Relaxed structures: WCo2Pt

In WCo2Pt, a fraction x of the Pt atoms was replaced by Ni. Every composition used one cell of 16 atoms with 4 of these sites, and the atoms and the lattice relaxed.

W4Co8NiPt3 (I4/mmm), relaxed in PBEsol (Quantum ESPRESSO):
{"group": "I4/mmm", "cell": {"a": 7.454, "c": 7.032}, "sites": [["Co", "16n", 0, 0.2459, 0.2462], ["Ni", "2a", 0, 0, 0], ["Pt", "2b", 0, 0, 0.5], ["Pt", "4c", 0, 0.5, 0], ["W", "8h", 0.2426, 0.2426, 0]]}

W2Co4NiPt (Cmmm), relaxed in r2SCAN (VASP):
{"group": "Cmmm", "cell": {"a": 7.073, "b": 7.432, "c": 3.673}, "sites": [["Co", "4f", 0.25, 0.25, 0.5], ["Co", "4g", 0.2422, 0.5, 0], ["Ni", "2c", 0, 0.5, 0.5], ["Pt", "2d", 0, 0, 0.5], ["W", "4i", 0, 0.2646, 0]]}

W2Co4NiPt (Cmmm), relaxed in PBEsol (Quantum ESPRESSO):
{"group": "Cmmm", "cell": {"a": 7.046, "b": 7.39, "c": 3.659}, "sites": [["Co", "4f", 0.25, 0.25, 0.5], ["Co", "4g", 0.2429, 0.5, 0], ["Ni", "2c", 0, 0.5, 0.5], ["Pt", "2d", 0, 0, 0.5], ["W", "4i", 0, 0.2641, 0]]}

W4Co8Ni3Pt (I4/mmm), relaxed in PBEsol (Quantum ESPRESSO):
{"group": "I4/mmm", "cell": {"a": 7.291, "c": 6.981}, "sites": [["Co", "16n", 0, 0.2533, 0.2466], ["Ni", "2a", 0, 0, 0], ["Ni", "4c", 0, 0.5, 0], ["Pt", "2b", 0, 0, 0.5], ["W", "8h", 0.2431, 0.2431, 0]]}
